Crystal record: HfZr2MoC2N2 (Pm)

HfZr2MoC2N2 was modelled from HfZr2MoN4 (Cm; itself made from MoN by substitution) by making a 2 + 2 superlattice of N and C (100) planes (on the ordered crystal's own axes).

VASP relaxed the cell in r2SCAN, with PBE PAW potentials (C, N, Zr_sv, Mo_sv, Hf_pv), a 520 eV cutoff, Gaussian smearing of 0.1 eV. A copy was also relaxed with PBEsol (VASP) and the machine-learned potential MACE-MPA-0.

Computing times, on virtual CPUs of a shared Intel Xeon server
Method | k-points | One run
r2SCAN (VASP) | 11×6×3 | 3.6 min on 8 CPUs
PBEsol (VASP) | 11×6×3 | 3.3 min on 4 CPUs
SCAN (VASP) | 11×6×3 | 7.7 min on 4 CPUs
MACE-MPA-0 | n/a | under 1 s on 1 CPU
One run is the wall time to compute the 16-atom cell from scratch, at fixed geometry with those k-points, plus any analysis of its bands, orbitals and charges, which differs between methods.

The formation energy's elemental references include diamond-cubic C. The density of states is a broadened average over interpolated bands, and can be 20% or more from the value at the Fermi level itself.

Method | Formation energy (eV/atom) | Volume per atom (Å³) | Bulk modulus (GPa) | Density of states within 0.4 eV of E_F (states/eV per atom)
r2SCAN | −0.857 | 12.36 | n/a | 0.33
PBEsol | −0.783 | 12.05 | n/a | 0.42
MACE-MPA-0 | −0.716 | 12.33 | 237 | n/a

It has no band gap in r2SCAN, and the states at the Fermi level are mainly Mo d and Zr d.

At 0 K, MACE-MPA-0 finds it unstable, with imaginary vibration in a supercell of 64 atoms (down to 53i cm⁻¹).

The crystal is monoclinic (Pm). Its primitive cell in fractional coordinates:
a, b, c = 3.194, 5.534, 11.188 Å; α, β, γ = 90.68°, 90°, 90°
C 0 0.6597 0.8715
C 0.5 0.8312 0.6188
C 0.5 0.1754 0.8788
C 0 0.3364 0.6309
N 0.5 0.1588 0.374
N 0 0.3446 0.1241
N 0 0.6643 0.3777
N 0.5 0.8329 0.1246
Zr 0.5 0.4941 0.5087
Zr 0 0.0111 0.0066
Zr 0 0.9969 0.7492
Zr 0.5 0.52 0.2499
Mo 0.5 0.4963 0.7511
Mo 0 0.9805 0.2494
Hf 0.5 0.5055 0.9926
Hf 0 0.9923 0.4921